Relaxed structures: TiCoNiSi6

One point defect at a time was put into TiCoNiSi6: Co-on-Si antisite (next to 3 Co, 6 Si and 1 Ti); Ti vacancy. The perfect cell has 36 atoms. Its lattice was held, and the atoms relaxed.

A neutral Co-on-Si antisite (next to 3 Co, 6 Si and 1 Ti) in TiCoNiSi6 (P3m1), 36-atom cell, relaxed in PBEsol (GPAW):
{"group": "P3m1", "cell": {"a": 7.335, "c": 10.763}, "sites": [["Co", "1a", 0, 0, 0.5816], ["Co", "1b", "1/3", "2/3", 0.6834], ["Co", "3d", 0.3361, 0.1681, 0.6875], ["Ni", "1c", "2/3", "1/3", 0.9833], ["Ni", "3d", 0.1667, 0.3334, 0.9826], ["Si", "1a", 0, 0, 0.0754], ["Si", "1b", "1/3", "2/3", 0.4737], ["Si", "1b", "1/3", "2/3", 0.8941], ["Si", "1c", "2/3", "1/3", 0.1952], ["Si", "1c", "2/3", "1/3", 0.7626], ["Si", "3d", 0.1652, 0.3303, 0.7592], ["Si", "3d", 0.1677, 0.3353, 0.1956], ["Si", "3d", 0.3224, 0.1612, 0.4781], ["Si", "3d", 0.3337, 0.1668, 0.898], ["Si", "3d", 0.5002, 0.0005, 0.5954], ["Si", "3d", 0.5003, 0.0007, 0.075], ["Ti", "1a", 0, 0, 0.3329], ["Ti", "3d", 0.5016, 0.0033, 0.3346]]}

A neutral Ti vacancy in TiCoNiSi6 (P3m1), 36-atom cell, relaxed in PBEsol (GPAW):
{"group": "P3m1", "cell": {"a": 7.335, "c": 10.763}, "sites": [["Co", "1b", "1/3", "2/3", 0.6846], ["Co", "3d", 0.3332, 0.1666, 0.6839], ["Ni", "1c", "2/3", "1/3", 0.9831], ["Ni", "3d", 0.1665, 0.333, 0.983], ["Si", "1a", 0, 0, 0.0754], ["Si", "1a", 0, 0, 0.5973], ["Si", "1b", "1/3", "2/3", 0.4744], ["Si", "1b", "1/3", "2/3", 0.8962], ["Si", "1c", "2/3", "1/3", 0.1948], ["Si", "1c", "2/3", "1/3", 0.7618], ["Si", "3d", 0.0029, 0.5015, 0.0783], ["Si", "3d", 0.1609, 0.3218, 0.1987], ["Si", "3d", 0.1666, 0.3333, 0.7622], ["Si", "3d", 0.3247, 0.1623, 0.4714], ["Si", "3d", 0.334, 0.167, 0.8962], ["Si", "3d", 0.501, 0.0019, 0.5929], ["Ti", "3d", 0.5001, 0.0002, 0.3332]]}
